Relaxed structures: In2Ga3AlP6

In In2Ga3AlP6, one Ga atom in 6 (site 2 of 3) was replaced by Zn or Pb. All runs used one cell of 24 atoms, in which the atoms and the lattice relaxed.

In2Ga3AlP6 (Pm), relaxed in r2SCAN:
{"group": "Pm", "cell": {"a": 6.875, "b": 3.958, "c": 9.72, "beta": 90.15}, "sites": [["Al", "1b", 0.3296, 0.5, 0.3409], ["Ga", "1a", 0.1674, 0, 0.6668], ["Ga", "1b", 0.0037, 0.5, 0.9929], ["Ga", "1b", 0.667, 0.5, 0.6662], ["In", "1a", 0.4965, 0, 0.0002], ["In", "1a", 0.8367, 0, 0.3315], ["P", "1a", 0.1795, 0, 0.4242], ["P", "1a", 0.4996, 0, 0.7402], ["P", "1a", 0.8492, 0, 0.0711], ["P", "1b", 0.0021, 0.5, 0.7469], ["P", "1b", 0.316, 0.5, 0.0962], ["P", "1b", 0.6528, 0.5, 0.4228]]}

In2Ga3AlP6 (Pm), relaxed in PBEsol:
{"group": "Pm", "cell": {"a": 6.85, "b": 3.947, "c": 9.688, "beta": 90.1}, "sites": [["Al", "1a", 0.3297, 0, 0.3408], ["Ga", "1a", 0.0033, 0, 0.9928], ["Ga", "1a", 0.6672, 0, 0.6665], ["Ga", "1b", 0.1672, 0.5, 0.6672], ["In", "1b", 0.4964, 0.5, 0.0002], ["In", "1b", 0.8369, 0.5, 0.3314], ["P", "1a", 0.0019, 0, 0.7469], ["P", "1a", 0.3158, 0, 0.0957], ["P", "1a", 0.6535, 0, 0.4228], ["P", "1b", 0.1794, 0.5, 0.4244], ["P", "1b", 0.4996, 0.5, 0.7402], ["P", "1b", 0.8489, 0.5, 0.0712]]}

Zn substituting for Ga (site 2 of 3) in In2Ga3AlP6 (Pm), 1 in 6, relaxed in r2SCAN:
24
Lattice="0 -7.867 0 6.8863 -3.9335 -0.0318 -0.0449 3.9335 9.7388" pbc="T T T"
In 3.47 -5.889 0.012
In 3.47 -1.978 0.012
Ga 6.858 -7.867 0.051
Ga 6.848 -3.934 0.073
P 6.857 -7.867 2.438
P 6.864 -3.934 2.434
P 3.432 -5.912 2.519
P 3.432 -1.955 2.519
Ga 5.71 -5.875 3.195
Ga 2.296 -3.934 3.222
Ga 5.71 -1.992 3.195
Zn 2.258 0 3.239
P 5.632 -5.9 5.565
P 2.366 -3.934 5.599
P 5.632 -1.967 5.565
P 2.375 0 5.594
Al 4.582 -7.867 6.388
Al 4.593 -3.934 6.393
In 1.1 -1.949 6.515
In 1.1 1.949 6.515
P 4.665 -3.934 8.779
P 4.677 0 8.764
P 0.995 -1.973 9.047
P 0.995 1.973 9.047

Zn substituting for Ga (site 2 of 3) in In2Ga3AlP6 (Pm), 1 in 6, relaxed in PBEsol:
24
Lattice="0 -7.8472 0 6.8566 -3.9236 -0.0344 -0.0485 3.9236 9.6978" pbc="T T T"
In 3.457 -5.873 0.013
In 3.457 -1.974 0.013
Ga 6.831 -7.847 0.051
Ga 6.823 -3.924 0.072
P 6.828 -7.847 2.428
P 6.841 -3.924 2.426
P 3.409 -5.905 2.512
P 3.409 -1.942 2.512
Ga 5.685 -5.86 3.174
Ga 2.288 -3.924 3.202
Ga 5.685 -1.987 3.174
Zn 2.248 0 3.216
P 5.606 -5.885 5.537
P 5.606 -1.962 5.537
P 2.346 -3.924 5.574
P 2.354 0 5.559
Al 4.557 -7.847 6.359
Al 4.569 -3.924 6.366
In 1.095 -1.943 6.488
In 1.095 1.943 6.488
P 4.64 -3.924 8.746
P 4.653 0 8.73
P 0.989 -1.967 9.009
P 0.989 1.967 9.009

Pb substituting for Ga (site 2 of 3) in In2Ga3AlP6 (Pm), 1 in 6, spin-polarized, relaxed in r2SCAN:
24
Lattice="0 -7.9986 0 6.9812 -3.9993 0.0132 0.0187 3.9993 9.82" pbc="T T T"
Ga 6.959 -7.999 0.079
Ga 6.907 -3.999 0.07
P 6.687 -3.999 2.407
P 3.599 -5.863 2.476
P 0.006 -3.999 2.483
P 3.599 -2.136 2.476
Ga 5.808 -9.98 3.282
Ga 5.808 -6.017 3.282
Ga 2.355 -3.999 3.275
Pb 2.242 0 3.3
P 5.763 -5.995 5.656
P 2.451 -3.999 5.668
P 5.763 -2.004 5.656
P 2.465 0 5.971
Al 4.745 -7.999 6.484
Al 4.703 -3.999 6.473
In 1.145 -2.038 6.616
In 1.145 2.038 6.616
P 4.816 0 8.834
P 4.804 -3.999 8.876
P 1.069 -2.02 9.162
P 1.069 2.02 9.162
In 3.547 -6.019 9.764
In 3.547 -1.98 9.764

Pb substituting for Ga (site 2 of 3) in In2Ga3AlP6 (Pm), 1 in 6, spin-polarized, relaxed in PBEsol:
24
Lattice="0 -7.9772 0 6.9531 -3.9886 0.0118 0.0166 3.9886 9.7849" pbc="T T T"
Ga 6.932 -7.977 0.079
Ga 6.883 -3.989 0.068
P 6.667 -3.989 2.404
P 3.587 -5.841 2.466
P 0.008 -3.989 2.474
P 3.587 -2.136 2.466
Ga 5.791 -9.947 3.272
Ga 5.791 -6.007 3.272
Ga 2.336 -3.989 3.266
Pb 2.241 0 3.273
P 5.737 -5.978 5.637
P 2.433 -3.989 5.65
P 5.737 -1.999 5.637
P 2.441 0 5.93
Al 4.721 -7.977 6.456
Al 4.679 -3.989 6.454
In 1.135 -2.034 6.593
In 1.135 2.034 6.593
P 4.791 0 8.804
P 4.783 -3.989 8.85
P 1.064 -2.013 9.129
P 1.064 2.013 9.129
In 3.531 -6.002 9.728
In 3.531 -1.975 9.728
